Relaxed structures from a DFT study of Hf on W's site in WSe2 (P63/mmc)

They can include metastable forms and reference structures, such as a clean host or a free molecule. Learned potentials proposed many of the starting structures, and made any amorphous part.

A periodic cell (HfSe36W17), relaxed in r2SCAN+rVV10:
54
Lattice="9.9001 0 0 4.95 8.5737 0 0 0 13.1509" pbc="T T T"
Se 1.724 0.912 1.609
Se 8.179 0.915 1.597
Se 4.954 0.954 1.624
Se 3.302 3.814 1.631
Se 6.611 3.818 1.635
Se 9.901 3.898 1.607
Se 4.958 6.683 1.639
Se 8.266 6.676 1.612
Se 11.547 6.674 1.621
W 3.321 1.894 3.285
W 6.567 1.897 3.284
Hf 9.881 1.898 3.283
W 4.946 4.762 3.284
W 8.243 4.806 3.285
W 11.554 4.788 3.285
W 6.641 7.594 3.284
W 9.895 7.617 3.285
W 13.168 7.595 3.285
Se 4.955 0.954 4.946
Se 3.303 3.814 4.938
Se 6.611 3.817 4.933
Se 4.959 6.683 4.93
Se 11.547 6.673 4.948
Se 1.722 0.912 4.959
Se 8.181 0.914 4.97
Se 9.901 3.898 4.962
Se 8.265 6.676 4.956
Se 3.299 1.901 8.199
Se 6.6 1.902 8.199
Se 9.9 1.903 8.198
Se 4.949 4.761 8.2
Se 8.249 4.759 8.2
Se 11.55 4.76 8.198
Se 6.6 7.62 8.201
Se 9.9 7.62 8.2
Se 13.199 7.619 8.199
W 1.655 0.959 9.861
W 4.955 0.958 9.86
W 8.256 0.958 9.86
W 3.305 3.815 9.86
W 6.605 3.815 9.86
W 9.906 3.815 9.858
W 4.955 6.673 9.859
W 8.255 6.674 9.859
W 11.556 6.673 9.859
Se 3.298 1.905 11.521
Se 6.597 1.904 11.52
Se 9.898 1.906 11.521
Se 4.947 4.763 11.519
Se 8.25 4.763 11.518
Se 11.546 4.764 11.52
Se 6.597 7.622 11.52
Se 9.899 7.622 11.519
Se 13.198 7.622 11.52

A periodic cell (HfSe36W17, atomic moments summing to 1.7 μB), relaxed in r2SCAN+rVV10:
54
Lattice="9.9001 0 0 4.95 8.5737 0 0 0 13.1509" pbc="T T T"
Se 1.716 0.913 1.592
Se 8.185 0.917 1.599
Se 4.949 0.954 1.62
Se 3.308 3.819 1.633
Se 6.608 3.818 1.631
Se 9.898 3.888 1.588
Se 4.959 6.688 1.637
Se 8.271 6.674 1.609
Se 11.544 6.669 1.615
W 3.316 1.904 3.285
W 6.559 1.904 3.285
Hf 9.895 1.904 3.285
W 4.953 4.772 3.284
W 8.251 4.797 3.285
W 11.546 4.78 3.284
W 6.651 7.597 3.284
W 9.898 7.616 3.284
W 13.161 7.588 3.283
Se 4.949 0.952 4.949
Se 3.307 3.82 4.936
Se 6.609 3.818 4.938
Se 4.959 6.687 4.932
Se 1.717 0.913 4.977
Se 8.185 0.917 4.97
Se 9.899 3.888 4.981
Se 8.27 6.675 4.96
Se 11.546 6.669 4.954
Se 3.299 1.903 8.2
Se 6.599 1.903 8.2
Se 9.899 1.902 8.198
Se 4.948 4.761 8.199
Se 8.249 4.761 8.199
Se 11.549 4.76 8.198
Se 6.599 7.62 8.2
Se 9.899 7.62 8.201
Se 13.199 7.62 8.199
W 1.655 0.958 9.86
W 4.955 0.959 9.86
W 8.256 0.958 9.86
W 3.305 3.815 9.859
W 6.605 3.815 9.859
W 9.905 3.815 9.859
W 4.955 6.673 9.859
W 8.255 6.673 9.86
W 11.556 6.672 9.859
Se 3.297 1.905 11.521
Se 6.599 1.905 11.52
Se 9.898 1.905 11.521
Se 4.947 4.763 11.52
Se 8.248 4.762 11.519
Se 11.548 4.763 11.519
Se 6.598 7.621 11.52
Se 9.899 7.62 11.518
Se 13.198 7.621 11.519

A periodic cell (HfSe36W17, charge +2), relaxed in r2SCAN+rVV10:
54
Lattice="9.9001 0 0 4.95 8.5737 0 0 0 13.1509" pbc="T T T"
Se 1.728 0.899 1.596
Se 8.194 0.915 1.621
Se 4.953 0.961 1.628
Se 3.333 3.824 1.632
Se 6.629 3.817 1.633
Se 9.894 3.905 1.593
Se 4.973 6.698 1.634
Se 8.294 6.685 1.589
Se 11.551 6.657 1.621
W 3.313 1.92 3.286
W 6.558 1.903 3.294
Hf 9.922 1.919 3.285
W 4.978 4.782 3.287
W 8.247 4.842 3.289
W 11.565 4.765 3.285
W 6.679 7.574 3.281
W 9.903 7.618 3.287
W 13.167 7.583 3.28
Se 4.943 0.96 4.947
Se 3.326 3.835 4.94
Se 6.631 3.822 4.943
Se 4.969 6.7 4.935
Se 11.555 6.665 4.95
Se 1.727 0.901 4.973
Se 8.185 0.92 4.959
Se 9.894 3.904 4.978
Se 8.288 6.693 4.983
Se 3.313 1.909 8.207
Se 6.611 1.906 8.208
Se 9.911 1.907 8.208
Se 4.962 4.765 8.211
Se 8.263 4.767 8.206
Se 11.56 4.764 8.204
Se 6.612 7.625 8.208
Se 9.911 7.627 8.212
Se 13.213 7.627 8.206
W 1.669 0.964 9.864
W 4.967 0.97 9.866
W 8.269 0.965 9.863
W 3.318 3.822 9.863
W 6.621 3.82 9.863
W 9.918 3.825 9.862
W 4.968 6.685 9.864
W 8.267 6.68 9.863
W 11.571 6.678 9.861
Se 3.306 1.913 11.523
Se 6.613 1.913 11.521
Se 9.908 1.913 11.519
Se 4.958 4.772 11.516
Se 8.26 4.771 11.518
Se 11.561 4.771 11.518
Se 6.611 7.63 11.52
Se 9.911 7.627 11.515
Se 13.207 7.63 11.519

A periodic cell (HfSe36W17, charge +2, atomic moments summing to 1.6 μB), relaxed in r2SCAN+rVV10:
54
Lattice="9.9001 0 0 4.95 8.5737 0 0 0 13.1509" pbc="T T T"
Se 1.73 0.904 1.603
Se 4.962 0.942 1.599
Se 8.184 0.912 1.599
Se 3.29 3.804 1.643
Se 6.613 3.811 1.638
Se 9.901 3.905 1.604
Se 4.958 6.677 1.635
Se 8.271 6.68 1.592
Se 11.543 6.684 1.596
W 3.354 1.869 3.285
W 6.548 1.885 3.289
Hf 9.892 1.899 3.284
W 4.944 4.758 3.285
W 8.234 4.832 3.286
W 11.546 4.831 3.285
W 6.647 7.573 3.283
W 9.899 7.622 3.285
W 13.159 7.584 3.281
Se 3.286 3.81 4.927
Se 6.613 3.816 4.934
Se 4.955 6.68 4.933
Se 1.728 0.91 4.966
Se 4.957 0.944 4.973
Se 8.182 0.918 4.971
Se 9.898 3.909 4.966
Se 8.267 6.688 4.978
Se 11.545 6.69 4.972
Se 3.299 1.9 8.204
Se 6.599 1.9 8.204
Se 9.9 1.901 8.202
Se 4.949 4.759 8.205
Se 8.25 4.759 8.203
Se 11.548 4.758 8.202
Se 6.599 7.619 8.205
Se 9.899 7.619 8.207
Se 13.2 7.619 8.203
W 1.656 0.959 9.86
W 4.956 0.96 9.861
W 8.257 0.958 9.859
W 3.304 3.815 9.859
W 6.607 3.816 9.859
W 9.907 3.816 9.858
W 4.956 6.675 9.859
W 8.254 6.673 9.859
W 11.557 6.673 9.857
Se 3.295 1.906 11.517
Se 6.599 1.906 11.516
Se 9.897 1.907 11.516
Se 4.946 4.763 11.514
Se 8.248 4.763 11.514
Se 11.546 4.764 11.514
Se 6.597 7.623 11.515
Se 9.898 7.62 11.512
Se 13.196 7.623 11.514

A periodic cell (HfSe36W17, charge -2), relaxed in r2SCAN+rVV10:
54
Lattice="9.9001 0 0 4.95 8.5737 0 0 0 13.1509" pbc="T T T"
Se 1.713 0.919 1.573
Se 4.955 0.95 1.595
Se 8.189 0.918 1.574
Se 3.296 3.809 1.627
Se 6.606 3.812 1.623
Se 9.902 3.883 1.574
Se 4.954 6.673 1.624
Se 8.256 6.672 1.616
Se 11.549 6.675 1.599
W 3.327 1.88 3.272
W 6.562 1.89 3.272
Hf 9.891 1.894 3.273
W 4.947 4.76 3.272
W 8.248 4.781 3.273
W 11.542 4.793 3.272
W 6.616 7.606 3.274
W 9.901 7.621 3.272
W 13.172 7.593 3.273
Se 4.955 0.948 4.949
Se 3.296 3.809 4.918
Se 6.605 3.812 4.922
Se 4.954 6.672 4.923
Se 8.257 6.672 4.93
Se 11.549 6.675 4.945
Se 1.713 0.92 4.972
Se 8.192 0.919 4.97
Se 9.904 3.88 4.972
Se 3.299 1.904 8.185
Se 6.599 1.904 8.185
Se 9.899 1.904 8.183
Se 4.948 4.762 8.183
Se 8.248 4.761 8.185
Se 11.549 4.761 8.184
Se 6.598 7.619 8.185
Se 9.898 7.62 8.186
Se 13.2 7.62 8.184
W 1.655 0.957 9.848
W 4.955 0.958 9.85
W 8.256 0.957 9.849
W 3.306 3.814 9.849
W 6.604 3.815 9.849
W 9.905 3.814 9.849
W 4.955 6.671 9.849
W 8.254 6.672 9.849
W 11.556 6.672 9.849
Se 3.298 1.903 11.514
Se 6.601 1.903 11.514
Se 9.9 1.903 11.515
Se 4.949 4.761 11.516
Se 8.249 4.761 11.513
Se 11.549 4.761 11.513
Se 6.599 7.62 11.513
Se 9.899 7.618 11.513
Se 13.2 7.62 11.513

A periodic cell (HfSe36W17, charge -1, atomic moments summing to 0.8 μB), relaxed in r2SCAN+rVV10:
54
Lattice="9.9001 0 0 4.95 8.5737 0 0 0 13.1509" pbc="T T T"
Se 1.72 0.917 1.597
Se 8.183 0.917 1.593
Se 4.952 0.954 1.617
Se 3.302 3.816 1.632
Se 6.611 3.817 1.635
Se 9.902 3.893 1.599
Se 4.957 6.681 1.637
Se 8.263 6.678 1.616
Se 11.547 6.675 1.616
W 3.324 1.895 3.284
W 6.564 1.895 3.285
Hf 9.889 1.896 3.284
W 4.949 4.763 3.284
W 8.247 4.801 3.285
W 11.552 4.791 3.285
W 6.633 7.598 3.284
W 9.897 7.619 3.284
W 13.169 7.594 3.284
Se 3.303 3.815 4.937
Se 6.611 3.816 4.934
Se 4.958 6.68 4.933
Se 1.721 0.916 4.971
Se 8.184 0.916 4.975
Se 4.953 0.953 4.952
Se 9.903 3.891 4.971
Se 8.264 6.677 4.953
Se 11.548 6.673 4.953
Se 3.298 1.904 8.197
Se 6.599 1.904 8.197
Se 9.899 1.904 8.196
Se 4.949 4.762 8.197
Se 8.249 4.761 8.197
Se 11.549 4.761 8.197
Se 6.598 7.62 8.198
Se 9.899 7.621 8.198
Se 13.199 7.62 8.197
W 1.655 0.958 9.86
W 4.955 0.959 9.86
W 8.256 0.958 9.859
W 3.305 3.815 9.859
W 6.604 3.815 9.86
W 9.905 3.815 9.859
W 4.955 6.673 9.859
W 8.255 6.673 9.859
W 11.556 6.673 9.859
Se 3.298 1.904 11.522
Se 6.599 1.904 11.522
Se 9.899 1.904 11.523
Se 4.948 4.762 11.522
Se 8.249 4.762 11.521
Se 11.548 4.762 11.522
Se 6.598 7.62 11.522
Se 9.9 7.62 11.521
Se 13.199 7.621 11.522

A periodic cell (HfSe36W17, charge +1, atomic moments summing to 2.6 μB), relaxed in r2SCAN+rVV10:
54
Lattice="9.9001 0 0 4.95 8.5737 0 0 0 13.1509" pbc="T T T"
Se 1.727 0.909 1.596
Se 4.962 0.942 1.591
Se 8.186 0.915 1.597
Se 3.29 3.805 1.643
Se 6.61 3.812 1.637
Se 9.902 3.905 1.598
Se 4.956 6.678 1.633
Se 8.27 6.68 1.593
Se 11.541 6.686 1.591
W 3.36 1.869 3.284
W 6.544 1.884 3.289
Hf 9.895 1.903 3.284
W 4.946 4.76 3.285
W 8.235 4.827 3.286
W 11.549 4.835 3.285
W 6.645 7.576 3.282
W 9.902 7.624 3.285
W 13.156 7.581 3.28
Se 3.288 3.809 4.926
Se 6.612 3.814 4.935
Se 4.954 6.678 4.934
Se 1.728 0.911 4.971
Se 4.957 0.941 4.979
Se 8.184 0.918 4.972
Se 9.9 3.904 4.973
Se 8.267 6.686 4.976
Se 11.545 6.689 4.977
Se 3.299 1.903 8.202
Se 6.598 1.902 8.202
Se 9.899 1.903 8.2
Se 4.948 4.76 8.202
Se 8.249 4.761 8.201
Se 11.548 4.759 8.2
Se 6.598 7.619 8.202
Se 9.898 7.62 8.205
Se 13.2 7.62 8.201
W 1.655 0.958 9.859
W 4.955 0.96 9.861
W 8.256 0.958 9.859
W 3.305 3.815 9.859
W 6.605 3.815 9.859
W 9.906 3.816 9.859
W 4.955 6.674 9.86
W 8.254 6.672 9.859
W 11.557 6.672 9.858
Se 3.296 1.905 11.519
Se 6.601 1.905 11.518
Se 9.898 1.905 11.519
Se 4.947 4.763 11.517
Se 8.247 4.762 11.517
Se 11.549 4.763 11.517
Se 6.598 7.621 11.518
Se 9.898 7.619 11.514
Se 13.197 7.621 11.517

A periodic cell (HfSe76W37), relaxed in r2SCAN+rVV10:
114
Lattice="-11.5501 -8.5737 0 -13.2001 5.7158 0 -6.6001 0 -13.1509" pbc="T T T"
Se -16.413 -7.669 -11.537
Se -24.731 -4.766 -11.528
Se -21.437 -4.765 -11.517
Se -14.86 -4.77 -11.516
Se -18.148 -4.662 -11.537
Se -26.354 -1.919 -11.53
Se -23.082 -1.904 -11.529
Se -19.806 -1.857 -11.53
Se -16.491 -1.861 -11.531
Se -13.21 -1.916 -11.527
Se -9.932 -1.932 -11.53
Se -24.758 0.943 -11.528
Se -11.587 0.941 -11.53
Se -8.335 0.904 -11.541
Se -21.454 0.97 -11.529
Se -18.151 0.972 -11.528
Se -14.847 0.955 -11.535
Se -19.8 3.825 -11.517
Se -16.465 3.785 -11.531
Hf -18.155 -6.671 -9.863
W -14.787 -6.691 -9.863
W -26.378 -3.821 -9.863
W -23.081 -3.813 -9.863
W -13.214 -3.823 -9.863
W -19.809 -3.746 -9.863
W -16.488 -3.746 -9.863
W -24.727 -0.957 -9.863
W -11.569 -0.963 -9.863
W -8.295 -0.992 -9.863
W -21.452 -0.928 -9.863
W -18.149 -0.927 -9.863
W -14.843 -0.937 -9.863
W -23.115 1.893 -9.863
W -19.803 1.924 -9.863
W -16.487 1.895 -9.863
W -13.213 1.904 -9.863
W -9.955 1.89 -9.863
W -18.1 4.724 -9.863
Se -16.413 -7.669 -8.189
Se -21.437 -4.765 -8.209
Se -14.859 -4.769 -8.209
Se -11.557 -4.773 -8.198
Se -18.149 -4.662 -8.189
Se -26.354 -1.919 -8.196
Se -23.082 -1.904 -8.197
Se -19.806 -1.857 -8.196
Se -16.49 -1.861 -8.195
Se -13.209 -1.915 -8.199
Se -9.932 -1.932 -8.197
Se -11.586 0.941 -8.197
Se -8.335 0.904 -8.185
Se -21.454 0.97 -8.197
Se -18.151 0.972 -8.198
Se -14.847 0.955 -8.191
Se -19.8 3.824 -8.209
Se -16.465 3.785 -8.195
Se -13.181 3.808 -8.198
Se -18.15 -6.668 -4.955
Se -14.849 -6.669 -4.951
Se -23.1 -3.81 -4.95
Se -19.8 -3.81 -4.952
Se -16.5 -3.81 -4.952
Se -18.15 -0.953 -4.951
Se -14.849 -0.953 -4.95
Se -11.55 -0.952 -4.951
Se -8.251 -0.953 -4.952
Se -4.949 -0.953 -4.952
Se -19.801 1.906 -4.951
Se -16.5 1.905 -4.951
Se -13.2 1.906 -4.95
Se -9.901 1.905 -4.952
Se -11.549 -6.668 -4.948
Se -13.199 -3.811 -4.95
Se -9.9 -3.811 -4.949
Se -21.451 -0.952 -4.95
Se -14.85 4.764 -4.95
W -13.2 -7.621 -3.285
W -21.45 -4.763 -3.289
W -18.149 -4.763 -3.29
W -14.85 -4.763 -3.288
W -11.549 -4.763 -3.285
W -8.25 -4.763 -3.286
W -23.099 -1.905 -3.285
W -19.8 -1.905 -3.288
W -16.5 -1.905 -3.288
W -13.199 -1.905 -3.287
W -9.9 -1.905 -3.288
W -6.6 -1.905 -3.288
W -18.15 0.953 -3.288
W -14.85 0.953 -3.288
W -11.549 0.953 -3.288
W -8.25 0.953 -3.291
W -4.949 0.953 -3.29
W -16.5 3.811 -3.288
W -13.2 3.811 -3.287
Se -14.851 -6.669 -1.624
Se -11.55 -6.669 -1.62
Se -23.099 -3.811 -1.623
Se -19.8 -3.811 -1.625
Se -16.5 -3.811 -1.625
Se -13.2 -3.81 -1.623
Se -9.9 -3.809 -1.623
Se -6.6 -3.81 -1.625
Se -21.449 -0.953 -1.623
Se -18.15 -0.953 -1.625
Se -14.85 -0.953 -1.625
Se -11.55 -0.953 -1.624
Se -8.25 -0.952 -1.626
Se -4.95 -0.952 -1.625
Se -16.5 1.905 -1.625
Se -13.2 1.906 -1.624
Se -9.9 1.905 -1.626
Se -6.6 1.906 -1.628
Se -14.851 4.763 -1.623

A periodic cell (HfSe76W37, charge -2), relaxed in r2SCAN+rVV10:
114
Lattice="-11.5501 -8.5737 0 -13.2001 5.7158 0 -6.6001 0 -13.1509" pbc="T T T"
Se -16.433 -7.662 -11.561
Se -18.152 -4.685 -11.562
Se -8.32 0.912 -11.561
Se -24.743 -4.768 -11.526
Se -21.445 -4.767 -11.519
Se -14.857 -4.769 -11.518
Se -26.378 -1.915 -11.531
Se -23.091 -1.908 -11.527
Se -19.806 -1.882 -11.531
Se -16.498 -1.884 -11.531
Se -13.209 -1.912 -11.526
Se -9.921 -1.923 -11.531
Se -24.758 0.943 -11.527
Se -11.573 0.944 -11.531
Se -21.456 0.961 -11.528
Se -18.153 0.961 -11.527
Se -14.852 0.951 -11.531
Se -19.802 3.816 -11.518
Se -16.484 3.795 -11.531
Hf -18.152 -6.669 -9.864
W -14.81 -6.681 -9.863
W -26.39 -3.819 -9.864
W -23.096 -3.813 -9.863
W -19.814 -3.771 -9.864
W -16.49 -3.771 -9.863
W -13.205 -3.817 -9.863
W -24.739 -0.963 -9.864
W -11.564 -0.961 -9.863
W -8.282 -0.985 -9.863
W -21.45 -0.939 -9.864
W -18.152 -0.94 -9.864
W -14.853 -0.944 -9.863
W -23.116 1.897 -9.864
W -19.805 1.909 -9.864
W -16.493 1.9 -9.863
W -13.211 1.898 -9.863
W -9.943 1.895 -9.864
W -18.123 4.731 -9.863
Se -16.433 -7.662 -8.166
Se -21.445 -4.767 -8.209
Se -14.857 -4.769 -8.209
Se -11.558 -4.773 -8.2
Se -18.152 -4.685 -8.165
Se -26.378 -1.915 -8.196
Se -23.091 -1.907 -8.2
Se -19.806 -1.882 -8.196
Se -16.498 -1.884 -8.196
Se -13.209 -1.913 -8.2
Se -9.921 -1.923 -8.196
Se -11.573 0.943 -8.196
Se -8.32 0.912 -8.167
Se -21.456 0.961 -8.2
Se -18.153 0.961 -8.2
Se -14.852 0.951 -8.195
Se -19.802 3.816 -8.209
Se -16.484 3.795 -8.196
Se -13.193 3.806 -8.2
Se -18.149 -6.668 -4.958
Se -14.848 -6.668 -4.953
Se -23.1 -3.809 -4.952
Se -19.802 -3.81 -4.954
Se -16.499 -3.811 -4.954
Se -13.199 -3.811 -4.952
Se -9.901 -3.811 -4.951
Se -21.451 -0.953 -4.951
Se -18.15 -0.953 -4.953
Se -14.849 -0.953 -4.952
Se -11.55 -0.953 -4.952
Se -8.249 -0.954 -4.954
Se -4.95 -0.953 -4.954
Se -19.8 1.905 -4.953
Se -16.5 1.906 -4.952
Se -13.2 1.906 -4.952
Se -9.901 1.907 -4.954
Se -14.85 4.765 -4.951
Se -11.549 -6.668 -4.949
W -13.2 -7.62 -3.285
W -21.451 -4.762 -3.287
W -18.15 -4.763 -3.291
W -14.85 -4.762 -3.288
W -11.55 -4.763 -3.284
W -8.249 -4.763 -3.287
W -23.1 -1.905 -3.284
W -19.8 -1.905 -3.288
W -16.5 -1.906 -3.289
W -13.199 -1.906 -3.287
W -9.899 -1.905 -3.288
W -6.599 -1.905 -3.288
W -18.15 0.953 -3.288
W -14.849 0.953 -3.288
W -11.55 0.953 -3.288
W -8.249 0.953 -3.292
W -4.949 0.954 -3.291
W -16.5 3.811 -3.288
W -13.2 3.811 -3.287
Se -14.851 -6.668 -1.623
Se -11.55 -6.668 -1.617
Se -23.101 -3.811 -1.621
Se -19.799 -3.811 -1.624
Se -16.501 -3.811 -1.624
Se -13.201 -3.811 -1.621
Se -9.898 -3.81 -1.622
Se -6.6 -3.81 -1.623
Se -21.449 -0.952 -1.622
Se -18.15 -0.953 -1.624
Se -14.85 -0.953 -1.624
Se -11.549 -0.952 -1.623
Se -8.249 -0.951 -1.625
Se -4.95 -0.951 -1.624
Se -16.5 1.905 -1.624
Se -13.2 1.905 -1.623
Se -9.899 1.905 -1.625
Se -6.6 1.906 -1.627
Se -14.85 4.763 -1.622

A periodic cell (HfSe76W37, charge -1, atomic moments summing to 0.9 μB), relaxed in r2SCAN+rVV10:
114
Lattice="-11.5501 -8.5737 0 -13.2001 5.7158 0 -6.6001 0 -13.1509" pbc="T T T"
Se -16.418 -7.665 -11.547
Se -24.735 -4.765 -11.528
Se -21.439 -4.764 -11.518
Se -14.857 -4.767 -11.517
Se -18.149 -4.668 -11.546
Se -26.362 -1.916 -11.531
Se -23.084 -1.904 -11.528
Se -19.805 -1.865 -11.531
Se -16.492 -1.868 -11.531
Se -13.208 -1.913 -11.527
Se -9.927 -1.927 -11.531
Se -24.757 0.944 -11.528
Se -11.581 0.943 -11.531
Se -8.33 0.908 -11.549
Se -21.454 0.968 -11.528
Se -18.151 0.969 -11.528
Se -14.848 0.955 -11.534
Se -19.8 3.822 -11.518
Se -16.472 3.791 -11.531
Hf -18.152 -6.67 -9.863
W -14.795 -6.684 -9.863
W -26.381 -3.818 -9.863
W -23.087 -3.81 -9.863
W -19.81 -3.753 -9.863
W -16.487 -3.755 -9.863
W -13.208 -3.819 -9.863
W -24.731 -0.959 -9.863
W -11.566 -0.961 -9.863
W -8.288 -0.988 -9.863
W -21.45 -0.931 -9.863
W -18.149 -0.93 -9.863
W -14.846 -0.938 -9.863
W -23.115 1.897 -9.863
W -19.802 1.919 -9.863
W -16.488 1.899 -9.863
W -13.211 1.903 -9.863
W -9.951 1.893 -9.863
W -18.11 4.728 -9.863
Se -16.418 -7.665 -8.179
Se -21.44 -4.764 -8.209
Se -14.857 -4.767 -8.209
Se -11.556 -4.772 -8.198
Se -18.149 -4.668 -8.18
Se -26.362 -1.916 -8.195
Se -23.084 -1.904 -8.198
Se -19.805 -1.865 -8.195
Se -16.492 -1.868 -8.195
Se -13.208 -1.912 -8.199
Se -9.927 -1.927 -8.196
Se -11.581 0.943 -8.196
Se -8.33 0.908 -8.178
Se -21.454 0.968 -8.198
Se -18.151 0.969 -8.199
Se -14.848 0.955 -8.192
Se -19.8 3.822 -8.208
Se -16.472 3.791 -8.195
Se -13.185 3.809 -8.199
Se -18.15 -6.668 -4.956
Se -14.848 -6.668 -4.952
Se -23.1 -3.809 -4.951
Se -19.801 -3.81 -4.953
Se -16.499 -3.81 -4.953
Se -13.199 -3.811 -4.951
Se -9.901 -3.811 -4.95
Se -21.451 -0.953 -4.95
Se -18.15 -0.953 -4.952
Se -14.849 -0.953 -4.951
Se -11.55 -0.953 -4.951
Se -8.25 -0.953 -4.953
Se -4.95 -0.953 -4.953
Se -19.8 1.906 -4.952
Se -16.5 1.906 -4.951
Se -13.2 1.906 -4.951
Se -9.901 1.906 -4.953
Se -14.85 4.764 -4.951
Se -11.549 -6.668 -4.948
W -13.2 -7.621 -3.285
W -21.45 -4.762 -3.288
W -18.15 -4.763 -3.291
W -14.85 -4.763 -3.288
W -11.55 -4.763 -3.284
W -8.25 -4.763 -3.287
W -23.1 -1.905 -3.284
W -19.8 -1.905 -3.288
W -16.5 -1.905 -3.288
W -13.199 -1.905 -3.287
W -9.899 -1.905 -3.288
W -6.599 -1.905 -3.288
W -18.15 0.953 -3.288
W -14.85 0.953 -3.288
W -11.55 0.953 -3.288
W -8.25 0.953 -3.291
W -4.949 0.953 -3.29
W -16.5 3.811 -3.288
W -13.2 3.811 -3.287
Se -14.851 -6.668 -1.623
Se -11.55 -6.668 -1.619
Se -23.1 -3.811 -1.622
Se -19.8 -3.811 -1.625
Se -16.5 -3.811 -1.625
Se -13.2 -3.81 -1.622
Se -9.899 -3.81 -1.622
Se -6.6 -3.81 -1.624
Se -21.449 -0.952 -1.622
Se -18.15 -0.953 -1.625
Se -14.85 -0.953 -1.624
Se -11.549 -0.953 -1.624
Se -8.249 -0.952 -1.626
Se -4.95 -0.952 -1.625
Se -16.5 1.905 -1.624
Se -13.2 1.906 -1.623
Se -9.899 1.905 -1.625
Se -6.6 1.905 -1.627
Se -14.85 4.763 -1.622

A periodic cell (HfSe36W17, charge +1, net moment 1 μB), relaxed in HSE06:
54
Lattice="9.9001 0 0 4.95 8.5737 0 0 0 13.1509" pbc="T T T"
Se 1.733 0.906 1.603
Se 4.96 0.938 1.595
Se 8.18 0.912 1.607
Se 6.61 3.809 1.649
Se 9.901 3.911 1.603
Se 4.954 6.679 1.645
Se 8.271 6.682 1.597
Se 11.538 6.687 1.594
Se 3.288 3.804 1.655
W 3.37 1.864 3.285
W 6.534 1.877 3.288
Hf 9.9 1.906 3.284
W 4.947 4.761 3.284
W 8.235 4.839 3.286
W 11.549 4.846 3.284
W 6.655 7.571 3.283
W 9.902 7.625 3.285
W 13.144 7.577 3.281
Se 3.286 3.807 4.914
Se 6.611 3.811 4.922
Se 4.952 6.678 4.921
Se 1.734 0.907 4.965
Se 4.957 0.937 4.975
Se 8.179 0.914 4.962
Se 9.9 3.911 4.966
Se 8.269 6.686 4.971
Se 11.54 6.689 4.973
Se 3.3 1.904 8.211
Se 6.599 1.903 8.212
Se 9.9 1.903 8.21
Se 4.949 4.761 8.211
Se 8.25 4.762 8.211
Se 11.549 4.76 8.21
Se 6.599 7.619 8.212
Se 9.899 7.621 8.213
Se 13.201 7.621 8.211
W 1.655 0.957 9.86
W 4.954 0.959 9.861
W 8.255 0.958 9.86
W 3.304 3.815 9.86
W 6.605 3.815 9.859
W 9.905 3.815 9.859
W 4.955 6.673 9.86
W 8.254 6.672 9.86
W 11.556 6.672 9.858
Se 3.297 1.905 11.509
Se 6.601 1.906 11.509
Se 9.899 1.906 11.509
Se 4.948 4.763 11.508
Se 8.248 4.763 11.508
Se 11.549 4.764 11.508
Se 6.599 7.621 11.508
Se 9.899 7.62 11.506
Se 13.198 7.621 11.507

A periodic cell (HfSe36W17), relaxed in HSE06 with forces of up to 0.11 eV/Å left:
54
Lattice="9.9001 0 0 4.95 8.5737 0 0 0 13.1509" pbc="T T T"
Se 1.723 0.912 1.618
Se 8.178 0.914 1.607
Se 4.953 0.953 1.633
Se 3.301 3.813 1.64
Se 6.61 3.817 1.645
Se 9.9 3.897 1.617
Se 4.957 6.682 1.648
Se 8.265 6.675 1.622
Se 11.546 6.673 1.63
W 3.321 1.895 3.285
W 6.568 1.898 3.284
Hf 9.882 1.899 3.283
W 4.947 4.763 3.284
W 8.244 4.807 3.285
W 11.555 4.789 3.284
W 6.642 7.595 3.284
W 9.896 7.618 3.285
W 13.168 7.595 3.285
Se 4.954 0.953 4.936
Se 3.302 3.813 4.929
Se 6.61 3.817 4.924
Se 4.958 6.682 4.92
Se 8.264 6.675 4.947
Se 11.546 6.673 4.939
Se 1.721 0.912 4.95
Se 8.18 0.913 4.961
Se 9.9 3.897 4.952
Se 3.3 1.901 8.209
Se 6.601 1.903 8.209
Se 9.901 1.903 8.208
Se 4.95 4.761 8.21
Se 8.25 4.76 8.209
Se 11.551 4.761 8.208
Se 6.601 7.621 8.21
Se 9.902 7.62 8.21
Se 13.2 7.619 8.209
W 1.655 0.958 9.861
W 4.954 0.958 9.86
W 8.255 0.957 9.86
W 3.304 3.814 9.86
W 6.605 3.814 9.86
W 9.905 3.814 9.858
W 4.954 6.673 9.859
W 8.255 6.673 9.859
W 11.555 6.672 9.859
Se 3.299 1.906 11.512
Se 6.598 1.905 11.511
Se 9.899 1.907 11.512
Se 4.948 4.764 11.51
Se 8.25 4.764 11.509
Se 11.547 4.764 11.51
Se 6.598 7.623 11.511
Se 9.9 7.623 11.509
Se 13.199 7.623 11.51

A periodic cell (HfSe36W17, charge -1, net moment 1 μB), relaxed in HSE06:
54
Lattice="9.9001 0 0 4.95 8.5737 0 0 0 13.1509" pbc="T T T"
Se 1.719 0.917 1.607
Se 8.182 0.917 1.603
Se 4.951 0.953 1.626
Se 3.301 3.815 1.642
Se 6.61 3.816 1.644
Se 9.901 3.892 1.609
Se 4.956 6.68 1.646
Se 8.262 6.677 1.625
Se 11.546 6.674 1.626
W 3.325 1.896 3.284
W 6.565 1.896 3.284
Hf 9.89 1.897 3.284
W 4.949 4.763 3.284
W 8.247 4.802 3.285
W 11.553 4.791 3.284
W 6.633 7.599 3.284
W 9.898 7.62 3.284
W 13.17 7.595 3.284
Se 4.952 0.952 4.943
Se 3.302 3.814 4.927
Se 6.61 3.815 4.924
Se 4.957 6.679 4.923
Se 8.263 6.677 4.944
Se 11.547 6.673 4.943
Se 1.72 0.915 4.961
Se 8.183 0.915 4.966
Se 9.902 3.89 4.961
Se 3.299 1.904 8.207
Se 6.6 1.904 8.207
Se 9.9 1.905 8.206
Se 4.95 4.763 8.206
Se 8.25 4.762 8.207
Se 11.55 4.762 8.206
Se 6.599 7.621 8.208
Se 9.9 7.622 8.208
Se 13.2 7.621 8.206
W 1.654 0.957 9.86
W 4.954 0.958 9.86
W 8.255 0.957 9.859
W 3.304 3.815 9.859
W 6.604 3.815 9.86
W 9.905 3.814 9.859
W 4.954 6.672 9.859
W 8.254 6.673 9.859
W 11.555 6.672 9.859
Se 3.299 1.905 11.513
Se 6.6 1.905 11.513
Se 9.9 1.905 11.514
Se 4.949 4.763 11.513
Se 8.25 4.763 11.511
Se 11.549 4.763 11.512
Se 6.599 7.621 11.512
Se 9.901 7.621 11.511
Se 13.2 7.621 11.512
